Relaxed structures: Zn2SnO4

One point defect at a time was put into Zn2SnO4: Sn vacancy; Zn-on-Sn antisite. The perfect cell has 28 atoms. Its lattice was held, and the atoms relaxed.

Zn2SnO4 (Fd-3m), relaxed in PBE (VASP):
{"group": "Fd-3m", "origin": 2, "cell": {"a": 8.769}, "sites": [["O", "32e", 0.0069, 0.0069, 0.7431], ["Sn", "8a", 0.125, 0.125, 0.125], ["Zn", "16d", 0, 0, 0.5]]}

A neutral Sn vacancy in Zn2SnO4 (Fd-3m), 28-atom cell, spin-polarized, relaxed in PBE (VASP):
{"group": "P-4m2", "cell": {"a": 6.201, "c": 8.769}, "sites": [["O", "4j", 0, 0.2356, 0.8798], ["O", "4j", 0, 0.3009, 0.3577], ["O", "4k", 0.2354, 0.5, 0.1256], ["O", "4k", 0.2729, 0.5, 0.621], ["Sn", "1b", 0.5, 0.5, 0], ["Sn", "2g", 0, 0.5, 0.7461], ["Zn", "4j", 0, 0.2518, 0.1261], ["Zn", "4k", 0.2523, 0.5, 0.3715]]}

A neutral Zn-on-Sn antisite in Zn2SnO4 (Fd-3m), 28-atom cell, spin-polarized, relaxed in PBE (VASP):
{"group": "P-4m2", "cell": {"a": 6.201, "c": 8.769}, "sites": [["O", "4j", 0, 0.2375, 0.8837], ["O", "4j", 0, 0.2662, 0.3673], ["O", "4k", 0.2352, 0.5, 0.1304], ["O", "4k", 0.2696, 0.5, 0.6202], ["Sn", "1b", 0.5, 0.5, 0], ["Sn", "2g", 0, 0.5, 0.7482], ["Zn", "1d", 0, 0, 0.5], ["Zn", "4j", 0, 0.2489, 0.1304], ["Zn", "4k", 0.2422, 0.5, 0.3766]]}
